Relaxed structures: CsAu3S2

In CsAu3S2, one S atom in 12 was replaced by P or Cl. All runs used one cell of 36 atoms, in which the atoms and the lattice relaxed.

CsAu3S2 (P-3m1), relaxed in r2SCAN+D3(BJ)-ATM (doubtful: it relaxed to a cell whose proportions differ from the given one's by over 8%):
{"group": "P-3m1", "cell": {"a": 6.269, "c": 5.043}, "sites": [["Au", "3f", 0, 0.5, 0.5], ["Cs", "1a", 0, 0, 0], ["S", "2d", "1/3", "2/3", 0.7901]]}

CsAu3S2 (P-3m1), relaxed in B3LYP:
{"group": "P-3m1", "cell": {"a": 6.761, "c": 5.724}, "sites": [["Au", "3f", 0, 0.5, 0.5], ["Cs", "1a", 0, 0, 0], ["S", "2d", "1/3", "2/3", 0.727]]}

P substituting for S in CsAu3S2 (P-3m1), 1 in 12, spin-polarized, relaxed in HSE06:
{"group": "P31m", "cell": {"a": 11.205, "c": 11.123}, "sites": [["Au", "3c", 0, 0.1655, 0.7486], ["Au", "3c", 0, 0.1903, 0.2625], ["Au", "6d", 0.1655, 0.5147, 0.2372], ["Au", "6d", 0.167, 0.4985, 0.7517], ["Cs", "3c", 0, 0.6718, 0.5018], ["Cs", "3c", 0, 0.6719, 0.0004], ["P", "1a", 0, 0, 0.1931], ["S", "1a", 0, 0, 0.6229], ["S", "2b", "1/3", "2/3", 0.1042], ["S", "2b", "1/3", "2/3", 0.6289], ["S", "3c", 0, 0.3304, 0.8744], ["S", "3c", 0, 0.3691, 0.3737]]}

P substituting for S in CsAu3S2 (P-3m1), 1 in 12, spin-polarized, relaxed in PBEsol:
{"group": "P31m", "cell": {"a": 10.71, "c": 10.436}, "sites": [["Au", "3c", 0, 0.1678, 0.7533], ["Au", "3c", 0, 0.19, 0.2454], ["Au", "6d", 0.1665, 0.5012, 0.7491], ["Au", "6d", 0.1666, 0.5093, 0.2457], ["Cs", "3c", 0, 0.6735, 0.0003], ["Cs", "3c", 0, 0.6766, 0.4996], ["P", "1a", 0, 0, 0.151], ["S", "1a", 0, 0, 0.613], ["S", "2b", "1/3", "2/3", 0.0975], ["S", "2b", "1/3", "2/3", 0.6066], ["S", "3c", 0, 0.3364, 0.8922], ["S", "3c", 0, 0.3567, 0.3956]]}

P substituting for S in CsAu3S2 (P-3m1), 1 in 12, spin-polarized, relaxed in r2SCAN:
{"group": "P31m", "cell": {"a": 11.029, "c": 10.335}, "sites": [["Au", "3c", 0, 0.1673, 0.7522], ["Au", "3c", 0, 0.1876, 0.2485], ["Au", "6d", 0.1666, 0.5007, 0.749], ["Au", "6d", 0.1666, 0.5087, 0.245], ["Cs", "3c", 0, 0.6713, 0.9998], ["Cs", "3c", 0, 0.6753, 0.4995], ["P", "1a", 0, 0, 0.1592], ["S", "1a", 0, 0, 0.6152], ["S", "2b", "1/3", "2/3", 0.1006], ["S", "2b", "1/3", "2/3", 0.6107], ["S", "3c", 0, 0.3353, 0.8878], ["S", "3c", 0, 0.3565, 0.3918]]}

P substituting for S in CsAu3S2 (P-3m1), 1 in 12, spin-polarized, relaxed in r2SCAN+D3(BJ)-ATM (doubtful: it relaxed to a cell whose proportions differ from the given one's by over 8%):
{"group": "P31m", "cell": {"a": 10.951, "c": 9.969}, "sites": [["Au", "3c", 0, 0.1672, 0.7527], ["Au", "3c", 0, 0.1872, 0.2452], ["Au", "6d", 0.1666, 0.5008, 0.7487], ["Au", "6d", 0.1669, 0.5076, 0.2469], ["Cs", "3c", 0, 0.6701, 0.9995], ["Cs", "3c", 0, 0.6751, 0.4989], ["P", "1a", 0, 0, 0.1486], ["S", "1a", 0, 0, 0.6088], ["S", "2b", "1/3", "2/3", 0.0963], ["S", "2b", "1/3", "2/3", 0.6036], ["S", "3c", 0, 0.3355, 0.8943], ["S", "3c", 0, 0.3535, 0.3992]]}

Cl substituting for S in CsAu3S2 (P-3m1), 1 in 12, spin-polarized, relaxed in HSE06:
36
Lattice="0.0736 10.9222 0.0504 -9.4335 -5.5247 0.0211 -0.0541 0.051 11.8248" pbc="T T T"
Cs -2.799 5.261 0.2
Cl -9.167 -2.046 0.545
S -3.282 -1.871 1.587
S -6.302 3.749 1.632
Au -8.224 -2.564 2.671
Au -5.025 -2.624 2.921
Au -3.207 -0.014 2.988
Au -7.859 2.751 3.043
Au -4.721 2.794 3.036
Au -6.506 5.634 2.968
Au -1.601 8.169 3.058
Au -9.398 -0.336 3.809
Au -1.316 2.892 3.79
S -6.755 -3.401 4.266
S -3.226 1.762 4.464
S -9.402 1.874 4.522
Cs -6.241 0.02 6.038
Cs -3.127 5.474 6.094
Cs 0.036 10.898 6.055
S -6.269 3.609 7.402
S -3.083 9.119 7.414
S -9.427 -1.865 7.494
Au -3.156 -0.01 8.849
Au -7.819 -2.792 8.891
Au -9.403 -0.037 8.924
Au -7.824 2.707 8.881
Au -4.706 2.694 8.867
Au -1.568 2.726 8.9
Au -6.198 5.411 8.875
Au -4.611 8.154 8.881
Au -1.509 8.221 8.876
S -3.146 1.784 10.329
S -6.135 7.202 10.347
S -9.373 1.797 10.357
Cs -6.318 -0.022 11.74
Cs -9.404 5.441 11.776

Cl substituting for S in CsAu3S2 (P-3m1), 1 in 12, spin-polarized, relaxed in PBEsol:
36
Lattice="0.0813 10.5148 0.029 -9.0687 -5.3278 0.0232 -0.0447 0.0298 11.1452" pbc="T T T"
Cs -2.703 5.077 0.225
Cl -8.753 -1.994 0.481
S -3.131 -1.776 1.245
S -6.052 3.549 1.273
Au -7.798 -2.541 2.597
Au -4.748 -2.579 2.698
Au -6.161 5.352 2.727
Au -3.117 -0.012 2.769
Au -4.573 2.64 2.809
Au -7.57 2.656 2.8
Au -1.525 7.916 2.814
Au -9.006 -0.325 3.619
Au -1.253 2.729 3.595
S -6.33 -3.388 4.19
S -3.158 1.669 4.342
S 0.023 7.18 4.35
Cs -6.032 -0.025 5.706
Cs -3.071 5.292 5.681
Cs 0.056 10.519 5.711
S -3.051 -1.74 6.79
S -6.037 3.464 6.816
S -9.05 -1.819 6.899
Au -3.042 -0.01 8.344
Au -7.514 -2.705 8.403
Au -9.039 -0.06 8.41
Au -7.531 2.591 8.37
Au -4.525 2.59 8.355
Au -1.5 2.621 8.386
Au -5.957 5.193 8.377
Au -4.428 7.84 8.378
Au -1.456 7.902 8.357
S -9.021 1.708 9.921
S -3.023 1.721 9.896
S -5.878 6.913 9.926
Cs -6.061 0.029 11.099
Cs -0.004 10.517 11.103

Cl substituting for S in CsAu3S2 (P-3m1), 1 in 12, spin-polarized, relaxed in r2SCAN:
36
Lattice="0.0737 10.814 0.0284 -9.3298 -5.4708 0.0259 -0.0497 0.0305 10.9941" pbc="T T T"
Cs -2.816 5.241 0.196
Cl -9.059 -2.016 0.411
S -3.217 -1.848 1.296
S -6.203 3.666 1.324
Au -8.073 -2.581 2.529
Au -4.911 -2.634 2.681
Au -6.37 5.526 2.709
Au -3.161 -0.023 2.752
Au -7.756 2.705 2.78
Au -4.662 2.726 2.789
Au -1.558 8.101 2.79
Au -1.291 2.839 3.53
Au -9.297 -0.344 3.554
S -6.574 -3.443 4.095
S -3.192 1.724 4.265
S -9.285 1.859 4.292
Cs -6.201 -0.01 5.62
Cs -3.172 5.449 5.606
Cs 0.04 10.799 5.621
S -3.147 -1.788 6.716
S -6.223 3.574 6.744
S -9.302 -1.871 6.866
Au -3.145 -0.008 8.226
Au -4.672 2.671 8.238
Au -1.516 8.135 8.239
Au -7.712 -2.788 8.296
Au -9.305 -0.044 8.299
Au -7.763 2.682 8.252
Au -1.557 2.69 8.273
Au -6.133 5.343 8.269
Au -4.562 8.064 8.27
S -3.131 1.771 9.731
S -9.296 1.779 9.758
S -6.046 7.107 9.779
Cs -0.099 0.004 10.938
Cs -6.254 0.038 10.967

Cl substituting for S in CsAu3S2 (P-3m1), 1 in 12, spin-polarized, relaxed in r2SCAN+D3(BJ)-ATM:
36
Lattice="0.0716 10.7481 0.0225 -9.267 -5.4361 0.0204 -0.0406 0.0255 10.5938" pbc="T T T"
Cs -2.813 5.218 0.198
Cl -9.008 -1.994 0.364
S -3.182 -1.841 1.156
S -6.153 3.635 1.179
Au -7.987 -2.58 2.458
Au -4.848 -2.635 2.571
Au -3.136 -0.028 2.63
Au -6.299 5.476 2.594
Au -7.7 2.689 2.653
Au -4.63 2.696 2.665
Au -1.538 8.056 2.666
Au -9.238 -0.331 3.416
Au -1.291 2.817 3.399
S -6.483 -3.45 4.016
S -3.177 1.701 4.161
S -9.219 1.86 4.183
Cs -6.161 -0.016 5.404
Cs -3.17 5.426 5.379
Cs 0.046 10.735 5.406
S -3.123 -1.775 6.403
S -6.181 3.552 6.424
S -9.232 -1.861 6.563
Au -3.126 -0.008 7.928
Au -7.711 2.669 7.949
Au -4.642 2.658 7.936
Au -1.509 8.086 7.937
Au -7.644 -2.778 7.991
Au -9.245 -0.034 7.993
Au -1.554 2.672 7.973
Au -6.091 5.307 7.968
Au -4.527 8.017 7.968
S -3.118 1.759 9.448
S -9.237 1.778 9.469
S -5.994 7.057 9.491
Cs -6.211 0.037 10.579
Cs -0.099 0.01 10.557
